Relaxed structures: Mn2AlSi

In Mn2AlSi, a fraction x of the Al atoms was replaced by Ga. Every composition used one cell of 12 atoms with 3 of these sites, and the atoms and the lattice relaxed.

Mn2AlSi (Immm), spin-polarized, relaxed in PBEsol:
{"group": "Immm", "cell": {"a": 3.727, "b": 3.73, "c": 6.823}, "sites": [["Al", "2a", 0, 0, 0], ["Mn", "4j", 0, 0.5, 0.25], ["Si", "2c", 0, 0, 0.5]]}

Mn2AlSi (Immm), spin-polarized, relaxed in r2SCAN:
{"group": "Immm", "cell": {"a": 3.71, "b": 3.715, "c": 7.176}, "sites": [["Al", "2a", 0, 0, 0], ["Mn", "4j", 0, 0.5, 0.2498], ["Si", "2c", 0, 0, 0.5]]}

Mn2AlSi (Immm), spin-polarized, relaxed in HSE06 (doubtful):
{"group": "Immm", "cell": {"a": 3.864, "b": 3.871, "c": 7.832}, "sites": [["Al", "2a", 0, 0, 0], ["Mn", "4j", 0, 0.5, 0.2496], ["Si", "2c", 0, 0, 0.5]]}

Mn6Al2GaSi3 (Immm), spin-polarized, relaxed in r2SCAN:
{"group": "Immm", "cell": {"a": 3.707, "b": 7.181, "c": 11.179}, "sites": [["Al", "4i", 0, 0, 0.3345], ["Ga", "2a", 0, 0, 0], ["Mn", "4h", 0, 0.2498, 0.5], ["Mn", "8l", 0, 0.2485, 0.1669], ["Si", "2d", 0, 0.5, 0], ["Si", "4j", 0, 0.5, 0.3299]]}

Mn6Al2GaSi3 (Immm), spin-polarized, relaxed in HSE06 (doubtful):
{"group": "Immm", "cell": {"a": 3.892, "b": 7.806, "c": 11.657}, "sites": [["Al", "4i", 0, 0, 0.3357], ["Ga", "2a", 0, 0, 0], ["Mn", "4h", 0, 0.2546, 0.5], ["Mn", "8l", 0, 0.2486, 0.1677], ["Si", "2d", 0, 0.5, 0], ["Si", "4j", 0, 0.5, 0.3278]]}

Mn6AlGa2Si3 (Immm), spin-polarized, relaxed in r2SCAN (doubtful):
{"group": "Immm", "cell": {"a": 3.699, "b": 7.202, "c": 11.225}, "sites": [["Al", "2a", 0, 0, 0], ["Ga", "4i", 0, 0, 0.3324], ["Mn", "4h", 0, 0.2475, 0.5], ["Mn", "8l", 0, 0.248, 0.1664], ["Si", "2d", 0, 0.5, 0], ["Si", "4j", 0, 0.5, 0.3369]]}

Mn2GaSi (Immm), spin-polarized, relaxed in PBEsol:
{"group": "Immm", "cell": {"a": 3.729, "b": 3.737, "c": 6.854}, "sites": [["Ga", "2a", 0, 0, 0], ["Mn", "4j", 0, 0.5, 0.2497], ["Si", "2c", 0, 0, 0.5]]}

Mn2GaSi (Immm), spin-polarized, relaxed in HSE06 (doubtful):
{"group": "Immm", "cell": {"a": 3.965, "b": 3.968, "c": 7.793}, "sites": [["Ga", "2a", 0, 0, 0], ["Mn", "4j", 0, 0.5, 0.2499], ["Si", "2c", 0, 0, 0.5]]}
